Crystal record: MgCd2ZnS4 (R3m)

The starting structure is that of ZnS (F-43m), with 1/2 of the Zn replaced by Cd and 1/4 of the Zn replaced by Mg in one ordered arrangement.

We optimised the atoms and lattice with plane-wave r2SCAN in VASP, keeping the symmetry. We then ran the hybrid HSE06 (VASP) on the result. For comparison we relaxed it with PBEsol (VASP) and the machine-learned potential SevenNet-0.

Computing times, on virtual CPUs of a shared Intel Xeon server
Method | k-points | One run
r2SCAN (VASP) | 7×7×7 | 2.8 min on 6 CPUs
PBEsol (VASP) | 7×7×7 | 2.2 min on 1 CPU
LAK (VASP) | 7×7×7 | 12 min on 2 CPUs
HSE06 (VASP) | 4×4×4 | 3 min on 16 CPUs
SevenNet-0 | n/a | under 1 s on 1 CPU
One run is the wall time to compute the 8-atom cell from scratch, at fixed geometry with those k-points, plus any analysis of its bands, orbitals and charges, which differs between methods.

The formation energy's elemental references include the S8 molecule.

The crystal is trigonal (R3m). Its primitive cell in fractional coordinates:
a, b, c = 4.025, 4.025, 13.448 Å; α, β, γ = 98.61°, 98.61°, 60°
Mg 0.0004 0.0004 0.0012
S 0.9391 0.9391 0.8173
S 0.1838 0.1838 0.5514
S 0.4415 0.4415 0.3245
S 0.6868 0.6868 0.0603
Zn 0.5 0.5 0.5
Cd 0.2478 0.2478 0.7433
Cd 0.7507 0.7507 0.252

Mg has 4 S at 2.44 to 2.45 Å; Zn has 4 S at 2.32 to 2.42 Å; Cd has 4 S at 2.51 to 2.54 Å.

At 0 K, PBEsol finds no imaginary vibration at the zone centre.

Property | r2SCAN | HSE06 | PBEsol | SevenNet-0
Band gap (eV) | 2.07 | 2.68 | 1.51 | n/a
Formation energy (eV/atom) | −1.034 | n/a | −0.846 | −0.858
Volume per atom (Å³) | 23.23 | n/a | 22.81 | 23.84
Bulk modulus (GPa) | n/a | n/a | 63 | 56
Harmonic-mean electron mass (m_e) | 0.196 | n/a | 0.163 | n/a
Harmonic-mean hole mass (m_e) | 0.47 | n/a | 0.39 | n/a

In r2SCAN the gap is direct; the valence edge is mainly S p; the conduction edge is mainly S s, Cd s and Zn s.